Relaxed structures: CsSc3Cu2Te6

One point defect at a time was put into CsSc3Cu2Te6: Sc vacancy (6-fold site); Cu-on-Sc antisite (6-fold site); Te vacancy (next to 4 Sc). The perfect cell has 36 atoms. Its lattice was held, and the atoms relaxed.

CsSc3Cu2Te6 (C2/m), relaxed in r2SCAN:
{"group": "C2/m", "cell": {"a": 17.936, "b": 4.176, "c": 10.368, "beta": 113.44}, "sites": [["Cs", "2a", 0, 0, 0], ["Cu", "4i", 0.2251, 0.5, 0.9161], ["Sc", "2c", 0, 0, 0.5], ["Sc", "4i", 0.2122, 0.5, 0.6358], ["Te", "4i", 0.0735, 0.5, 0.7127], ["Te", "4i", 0.1412, 0, 0.4258], ["Te", "4i", 0.2029, 0.5, 0.1478]]}

CsSc3Cu2Te6 (C2/m), relaxed in PBEsol:
{"group": "C2/m", "cell": {"a": 17.599, "b": 4.101, "c": 10.175, "beta": 113.25}, "sites": [["Cs", "2a", 0, 0, 0], ["Cu", "4i", 0.2255, 0.5, 0.9158], ["Sc", "2c", 0, 0, 0.5], ["Sc", "4i", 0.2101, 0.5, 0.6319], ["Te", "4i", 0.0729, 0.5, 0.7166], ["Te", "4i", 0.1389, 0, 0.4178], ["Te", "4i", 0.2018, 0.5, 0.15]]}

CsSc3Cu2Te6 (C2/m), relaxed in r2SCAN+D3(BJ)-ATM:
{"group": "C2/m", "cell": {"a": 17.819, "b": 4.147, "c": 10.29, "beta": 113.39}, "sites": [["Cs", "2a", 0, 0, 0], ["Cu", "4i", 0.2253, 0.5, 0.9163], ["Sc", "2c", 0, 0, 0.5], ["Sc", "4i", 0.2117, 0.5, 0.635], ["Te", "4i", 0.0732, 0.5, 0.7146], ["Te", "4i", 0.1404, 0, 0.4234], ["Te", "4i", 0.2021, 0.5, 0.1483]]}

A neutral Sc vacancy (6-fold site) in CsSc3Cu2Te6 (C2/m), 36-atom cell, relaxed in r2SCAN:
{"group": "C2/m", "cell": {"a": 17.936, "b": 12.527, "c": 10.368, "beta": 113.44}, "sites": [["Cs", "2a", 0, 0, 0], ["Cs", "4g", 0, 0.3318, 0], ["Cu", "4i", 0.225, 0.5, 0.9119], ["Cu", "8j", 0.2211, 0.1685, 0.9117], ["Sc", "4h", 0, 0.329, 0.5], ["Sc", "4i", 0.2133, 0.5, 0.6287], ["Sc", "8j", 0.2088, 0.1641, 0.63], ["Te", "4i", 0.0751, 0.5, 0.7097], ["Te", "4i", 0.1408, 0, 0.4237], ["Te", "4i", 0.2038, 0.5, 0.1443], ["Te", "8j", 0.0757, 0.1679, 0.7126], ["Te", "8j", 0.1409, 0.3325, 0.4225], ["Te", "8j", 0.2029, 0.1663, 0.1478]]}

A neutral Sc vacancy (6-fold site) in CsSc3Cu2Te6 (C2/m), 36-atom cell, relaxed in PBEsol:
{"group": "C2/m", "cell": {"a": 17.599, "b": 12.304, "c": 10.175, "beta": 113.25}, "sites": [["Cs", "2a", 0, 0, 0], ["Cs", "4g", 0, 0.3317, 0], ["Cu", "4i", 0.2264, 0.5, 0.913], ["Cu", "8j", 0.2216, 0.1682, 0.9119], ["Sc", "4h", 0, 0.3298, 0.5], ["Sc", "4i", 0.2132, 0.5, 0.6277], ["Sc", "8j", 0.2082, 0.1645, 0.6286], ["Te", "4i", 0.0753, 0.5, 0.7136], ["Te", "4i", 0.1373, 0, 0.4195], ["Te", "4i", 0.2016, 0.5, 0.1456], ["Te", "8j", 0.0743, 0.1654, 0.7138], ["Te", "8j", 0.1393, 0.3329, 0.4172], ["Te", "8j", 0.2005, 0.1667, 0.1493]]}

A neutral Sc vacancy (6-fold site) in CsSc3Cu2Te6 (C2/m), 36-atom cell, relaxed in r2SCAN+D3(BJ)-ATM:
{"group": "C2/m", "cell": {"a": 17.819, "b": 12.441, "c": 10.29, "beta": 113.39}, "sites": [["Cs", "2a", 0, 0, 0], ["Cs", "4g", 0, 0.332, 0], ["Cu", "4i", 0.2256, 0.5, 0.9124], ["Cu", "8j", 0.2214, 0.1684, 0.9119], ["Sc", "4h", 0, 0.3293, 0.5], ["Sc", "4i", 0.2135, 0.5, 0.6286], ["Sc", "8j", 0.2084, 0.1641, 0.6295], ["Te", "4i", 0.0751, 0.5, 0.7118], ["Te", "4i", 0.1392, 0, 0.4219], ["Te", "4i", 0.2026, 0.5, 0.1445], ["Te", "8j", 0.075, 0.1671, 0.7139], ["Te", "8j", 0.1403, 0.3327, 0.4206], ["Te", "8j", 0.2017, 0.1665, 0.1481]]}

A neutral Cu-on-Sc antisite (6-fold site) in CsSc3Cu2Te6 (C2/m), 36-atom cell, relaxed in r2SCAN:
{"group": "C2/m", "cell": {"a": 17.936, "b": 12.527, "c": 10.368, "beta": 113.44}, "sites": [["Cs", "2a", 0, 0, 0], ["Cs", "4g", 0, 0.3311, 0], ["Cu", "2c", 0, 0, 0.5], ["Cu", "4i", 0.2248, 0.5, 0.9168], ["Cu", "8j", 0.2217, 0.1651, 0.9101], ["Sc", "4h", 0, 0.331, 0.5], ["Sc", "4i", 0.2098, 0.5, 0.6324], ["Sc", "8j", 0.2111, 0.163, 0.6293], ["Te", "4i", 0.0724, 0.5, 0.7139], ["Te", "4i", 0.1443, 0, 0.4179], ["Te", "4i", 0.2016, 0.5, 0.1483], ["Te", "8j", 0.0718, 0.1567, 0.7015], ["Te", "8j", 0.1394, 0.3318, 0.4228], ["Te", "8j", 0.206, 0.1679, 0.1479]]}

A neutral Cu-on-Sc antisite (6-fold site) in CsSc3Cu2Te6 (C2/m), 36-atom cell, relaxed in PBEsol:
{"group": "C2/m", "cell": {"a": 17.599, "b": 12.304, "c": 10.175, "beta": 113.25}, "sites": [["Cs", "2a", 0, 0, 0], ["Cs", "4g", 0, 0.3313, 0], ["Cu", "2c", 0, 0, 0.5], ["Cu", "4i", 0.2264, 0.5, 0.9164], ["Cu", "8j", 0.221, 0.1667, 0.9108], ["Sc", "4h", 0, 0.3323, 0.5], ["Sc", "4i", 0.2098, 0.5, 0.6291], ["Sc", "8j", 0.2085, 0.1639, 0.6271], ["Te", "4i", 0.0734, 0.5, 0.7171], ["Te", "4i", 0.1388, 0, 0.4119], ["Te", "4i", 0.2021, 0.5, 0.15], ["Te", "8j", 0.0707, 0.1586, 0.7059], ["Te", "8j", 0.1379, 0.3326, 0.4154], ["Te", "8j", 0.2037, 0.1678, 0.1513]]}

A neutral Cu-on-Sc antisite (6-fold site) in CsSc3Cu2Te6 (C2/m), 36-atom cell, relaxed in r2SCAN+D3(BJ)-ATM:
{"group": "C2/m", "cell": {"a": 17.819, "b": 12.441, "c": 10.29, "beta": 113.39}, "sites": [["Cs", "2a", 0, 0, 0], ["Cs", "4g", 0, 0.3311, 0], ["Cu", "2c", 0, 0, 0.5], ["Cu", "4i", 0.2255, 0.5, 0.9168], ["Cu", "8j", 0.2219, 0.1657, 0.9108], ["Sc", "4h", 0, 0.3311, 0.5], ["Sc", "4i", 0.2098, 0.5, 0.6314], ["Sc", "8j", 0.2103, 0.1632, 0.6289], ["Te", "4i", 0.0726, 0.5, 0.7156], ["Te", "4i", 0.1425, 0, 0.4159], ["Te", "4i", 0.2012, 0.5, 0.1484], ["Te", "8j", 0.0715, 0.1574, 0.7043], ["Te", "8j", 0.1388, 0.332, 0.4204], ["Te", "8j", 0.2047, 0.1679, 0.1488]]}

A neutral Te vacancy (next to 4 Sc) in CsSc3Cu2Te6 (C2/m), 36-atom cell, spin-polarized, relaxed in r2SCAN:
35
Lattice="-4.0985 0 9.5234 -8.9682 -6.2635 0.0236 8.9682 -6.2635 -0.0236" pbc="T T T"
Cu 4.637 -8.351 0.751
Cu -4.389 -6.275 0.838
Cu 4.579 -4.164 0.814
Te -5.95 -8.351 1.441
Te 3.036 -6.3 1.438
Te -5.932 -4.139 1.461
Te -2.465 -10.404 2.742
Te -2.465 -6.299 2.742
Te -2.424 -2.088 2.705
Sc 3.824 -8.351 3.423
Sc -5.301 -6.259 3.502
Sc 3.667 -4.181 3.478
Te -8.181 -6.223 4.047
Te 0.787 -4.216 4.023
Sc -2.036 -12.51 4.761
Sc -2.208 -8.351 4.796
Sc -2.036 -4.193 4.761
Te 4.068 -6.292 5.445
Te -4.937 -8.351 5.524
Te -4.901 -4.147 5.469
Sc -7.828 -8.351 6.042
Sc 1.234 -6.184 6.103
Sc -7.735 -4.256 6.127
Te -1.576 -10.414 6.762
Te -1.576 -6.288 6.762
Te -1.636 -2.088 6.79
Te 1.83 -8.351 8.047
Te -7.16 -6.271 8.142
Te 1.808 -4.169 8.119
Cu -8.735 -8.351 8.736
Cu 0.256 -6.274 8.739
Cu -8.712 -4.165 8.762
Cs -4.081 -8.351 9.459
Cs -13.048 -6.264 9.514
Cs -4.08 -4.176 9.49

A neutral Te vacancy (next to 4 Sc) in CsSc3Cu2Te6 (C2/m), 36-atom cell, spin-polarized, relaxed in PBEsol:
35
Lattice="-4.0062 0 9.3528 -8.7993 -6.1521 0.0089 8.7993 -6.1521 -0.0089" pbc="T T T"
Cu 4.55 -8.203 0.751
Cu -4.309 -6.163 0.816
Cu 4.49 -4.09 0.807
Te -5.867 -8.203 1.424
Te 2.956 -6.185 1.434
Te -5.843 -4.068 1.443
Te -2.356 -2.051 2.625
Te -2.388 -10.219 2.653
Te -2.388 -6.186 2.653
Sc 3.757 -8.203 3.396
Sc -5.177 -6.149 3.461
Sc 3.622 -4.105 3.452
Te -8.029 -6.121 3.895
Te 0.771 -4.133 3.886
Sc -1.992 -12.287 4.675
Sc -2.145 -8.203 4.701
Sc -1.992 -4.119 4.675
Te 4.01 -6.18 5.418
Te -4.79 -4.073 5.427
Te -4.824 -8.203 5.481
Sc -7.688 -8.203 5.895
Sc 1.2 -6.06 5.964
Sc -7.6 -4.193 5.973
Te -1.565 -10.231 6.677
Te -1.565 -6.174 6.677
Te -1.622 -2.051 6.704
Te 1.833 -8.203 7.886
Te -6.979 -6.163 7.969
Te 1.82 -4.09 7.961
Cu -8.551 -8.203 8.569
Cu 0.272 -6.159 8.581
Cu -8.528 -4.094 8.59
Cs -3.992 -8.203 9.325
Cs -3.99 -4.099 9.314
Cs -3.99 -0.002 9.314

A neutral Te vacancy (next to 4 Sc) in CsSc3Cu2Te6 (C2/m), 36-atom cell, spin-polarized, relaxed in r2SCAN+D3(BJ)-ATM:
35
Lattice="-4.0661 0 9.4522 -8.9096 -6.2207 0.0181 8.9096 -6.2207 -0.0181" pbc="T T T"
Cu 4.598 -8.294 0.75
Cu -4.359 -6.232 0.826
Cu 4.551 -4.136 0.808
Te -5.923 -8.294 1.43
Te 2.998 -6.256 1.435
Te -5.912 -4.112 1.453
Te -2.429 -10.334 2.701
Te -2.429 -6.255 2.701
Te -2.403 -2.074 2.668
Sc 3.791 -8.294 3.41
Sc -5.257 -6.219 3.48
Sc 3.653 -4.149 3.462
Te -8.128 -6.18 3.991
Te 0.782 -4.187 3.973
Sc -2.02 -12.427 4.724
Sc -2.02 -4.162 4.724
Sc -2.166 -8.294 4.755
Te 4.047 -6.248 5.428
Te -4.862 -4.119 5.447
Te -4.888 -8.294 5.499
Sc -7.772 -8.294 5.986
Sc 1.217 -6.153 6.043
Sc -7.692 -4.215 6.062
Te -1.579 -10.346 6.73
Te -1.579 -6.243 6.73
Te -1.63 -2.074 6.755
Te 1.836 -8.294 7.989
Te -7.092 -6.224 8.069
Te 1.817 -4.143 8.051
Cu -8.665 -8.294 8.667
Cu 0.259 -6.229 8.676
Cu -8.65 -4.139 8.694
Cs -4.062 -8.294 9.414
Cs -12.959 -6.221 9.438
Cs -4.049 -4.147 9.42
